Relaxed structures: AlN

Biaxial strain was applied to AlN in the (111) plane. Positive strain is tensile. The atoms and the rest of the lattice relaxed, so that the only stress is the imposed one.

AlN (F-43m), +0.75% biaxial strain in the (111) plane, relaxed in PBEsol (VASP):
{"group": "R3m", "cell": {"a": 3.119, "c": 7.561}, "sites": [["Al", "3a", 0, 0, 0.0005], ["N", "3a", 0, 0, 0.7495]]}

AlN (F-43m), +0.75% biaxial strain in the (111) plane, relaxed in PBE (ABINIT):
{"group": "R3m", "cell": {"a": 3.137, "c": 7.607}, "sites": [["Al", "3a", 0, 0, 0.0004], ["N", "3a", 0, 0, 0.7496]]}

AlN (F-43m), +1.5% biaxial strain in the (111) plane, relaxed in PBEsol (VASP):
{"group": "R3m", "cell": {"a": 3.142, "c": 7.541}, "sites": [["Al", "3a", 0, 0, 0.0009], ["N", "3a", 0, 0, 0.7491]]}

AlN (F-43m), +1.5% biaxial strain in the (111) plane, relaxed in PBE (ABINIT):
{"group": "R3m", "cell": {"a": 3.16, "c": 7.589}, "sites": [["Al", "3a", 0, 0, 0.9991], ["N", "3a", 0, 0, 0.2509]]}

AlN (F-43m), +2.25% biaxial strain in the (111) plane, relaxed in PBEsol (VASP):
{"group": "R3m", "cell": {"a": 3.165, "c": 7.521}, "sites": [["Al", "3a", 0, 0, 0.0014], ["N", "3a", 0, 0, 0.7486]]}

AlN (F-43m), +2.25% biaxial strain in the (111) plane, relaxed in PBE (ABINIT):
{"group": "R3m", "cell": {"a": 3.184, "c": 7.57}, "sites": [["Al", "3a", 0, 0, 0.0013], ["N", "3a", 0, 0, 0.7487]]}

AlN (F-43m), +2.25% biaxial strain in the (111) plane, other dimensions held, relaxed in PBEsol (VASP):
{"group": "R3m", "cell": {"a": 3.165, "c": 7.582}, "sites": [["Al", "3a", 0, 0, 0.0009], ["N", "3a", 0, 0, 0.7491]]}

AlN (F-43m), +2.25% biaxial strain in the (111) plane, other dimensions held, relaxed in PBE (ABINIT):
{"group": "R3m", "cell": {"a": 3.184, "c": 7.626}, "sites": [["Al", "3a", 0, 0, 0.0009], ["N", "3a", 0, 0, 0.7491]]}
